Relaxed structures: Mg3IrGa3Ge2

Films of Mg3IrGa3Ge2 with (10-10) faces were cut to different thicknesses. Each has the bulk's composition, and bare surfaces. Indices refer to the conventional cell of the ordered crystal (P-62m). The in-plane lattice was held at the bulk's, and all atoms relaxed.

Mg3IrGa3Ge2 (P-62m), relaxed in PBEsol (VASP):
{"group": "P-62m", "cell": {"a": 6.807, "c": 3.911}, "sites": [["Ga", "3g", 0, 0.7555, 0.5], ["Ge", "2d", "1/3", "2/3", 0.5], ["Ir", "1a", 0, 0, 0], ["Mg", "3f", 0, 0.3968, 0]]}

The (10-10) surface of Mg3IrGa3Ge2 (P-62m), 5.9 Å film, relaxed in r2SCAN (VASP):
9
Lattice="6.7647 0 0 0 3.968 0 0 0 17.6777" pbc="T T F"
Ge 6.763 1.984 6.583
Mg 4.906 0 6.734
Ga 2.39 1.984 7.482
Mg 0.572 0 8.839
Ir 3.297 0 8.839
Ga 5.217 1.984 8.839
Ga 2.39 1.984 10.196
Mg 4.906 0 10.943
Ge 6.763 1.984 11.095

The (10-10) surface of Mg3IrGa3Ge2 (P-62m), 5.9 Å film, relaxed in PBEsol (VASP):
9
Lattice="6.8073 0 0 0 3.9106 0 0 0 17.6777" pbc="T T F"
Ge 0.012 1.955 6.583
Mg 4.914 0 6.706
Ga 2.416 1.955 7.463
Mg 0.586 0 8.839
Ir 3.333 0 8.839
Ga 5.224 1.955 8.839
Ga 2.416 1.955 10.215
Mg 4.914 0 10.972
Ge 0.012 1.955 11.095

The (10-10) surface of Mg3IrGa3Ge2 (P-62m), 11.8 Å film, relaxed in r2SCAN (VASP):
18
Lattice="6.7647 0 0 0 3.968 0 0 0 23.5872" pbc="T T F"
Mg 4.96 0 6.685
Ge 6.744 1.984 6.791
Ga 2.411 1.984 7.513
Mg 0.627 0 8.836
Ir 3.349 0 8.762
Ga 5.1 1.984 8.83
Ga 2.565 1.984 10.274
Ge 6.761 1.984 10.87
Mg 4.69 0 11.12
Mg 1.307 0 12.467
Ge 3.379 1.984 12.718
Ga 5.947 1.984 13.313
Mg 4.009 0 14.751
Ir 6.732 0 14.825
Ga 1.717 1.984 14.757
Ga 5.793 1.984 16.074
Ge 3.362 1.984 16.796
Mg 1.577 0 16.902

The (10-10) surface of Mg3IrGa3Ge2 (P-62m), 11.8 Å film, relaxed in PBEsol (VASP):
18
Lattice="6.8073 0 0 0 3.9106 0 0 0 23.5872" pbc="T T F"
Mg 4.969 0 6.646
Ge 6.799 1.955 6.756
Ga 2.429 1.955 7.469
Ir 3.375 0 8.746
Mg 0.639 0 8.812
Ga 5.128 1.955 8.811
Ga 2.578 1.955 10.258
Ge 6.803 1.955 10.868
Mg 4.719 0 11.108
Mg 1.315 0 12.48
Ge 3.4 1.955 12.719
Ga 5.982 1.955 13.33
Mg 4.042 0 14.775
Ir 6.779 0 14.841
Ga 1.725 1.955 14.776
Ga 5.832 1.955 16.118
Ge 3.396 1.955 16.831
Mg 1.566 0 16.941

The (10-10) surface of Mg3IrGa3Ge2 (P-62m), 17.7 Å film, relaxed in r2SCAN (VASP):
27
Lattice="6.7647 0 0 0 3.968 0 0 0 29.4967" pbc="T T F"
Mg 4.949 0 6.735
Ge 6.744 1.984 6.803
Ga 2.405 1.984 7.558
Ir 3.344 0 8.821
Mg 0.618 0 8.858
Ga 5.096 1.984 8.864
Ga 2.554 1.984 10.318
Ge 6.746 1.984 10.892
Mg 4.701 0 11.171
Mg 1.353 0 12.42
Ge 3.397 1.984 12.798
Ga 5.944 1.984 13.323
Ir 0.014 0 14.748
Mg 4.088 0 14.748
Ga 1.664 1.984 14.748
Ga 5.944 1.984 16.174
Ge 3.397 1.984 16.698
Mg 1.353 0 17.077
Mg 4.701 0 18.326
Ge 6.746 1.984 18.604
Ga 2.554 1.984 19.178
Mg 0.618 0 20.639
Ga 5.096 1.984 20.633
Ir 3.344 0 20.676
Ga 2.405 1.984 21.939
Ge 6.744 1.984 22.693
Mg 4.949 0 22.762

The (10-10) surface of Mg3IrGa3Ge2 (P-62m), 17.7 Å film, relaxed in PBEsol (VASP):
27
Lattice="6.8073 0 0 0 3.9106 0 0 0 29.4967" pbc="T T F"
Mg 4.953 0 6.668
Ge 6.795 1.955 6.745
Ga 2.422 1.955 7.489
Mg 0.627 0 8.822
Ir 3.37 0 8.78
Ga 5.126 1.955 8.824
Ga 2.566 1.955 10.279
Ge 6.792 1.955 10.861
Mg 4.733 0 11.136
Mg 1.353 0 12.411
Ge 3.422 1.955 12.778
Ga 5.987 1.955 13.305
Ir 0.015 0 14.748
Mg 4.128 0 14.748
Ga 1.675 1.955 14.748
Ga 5.987 1.955 16.191
Ge 3.422 1.955 16.719
Mg 1.353 0 17.086
Mg 4.733 0 18.361
Ge 6.792 1.955 18.636
Ga 2.566 1.955 19.217
Mg 0.627 0 20.675
Ir 3.37 0 20.717
Ga 5.126 1.955 20.672
Ga 2.422 1.955 22.008
Mg 4.953 0 22.828
Ge 6.795 1.955 22.752
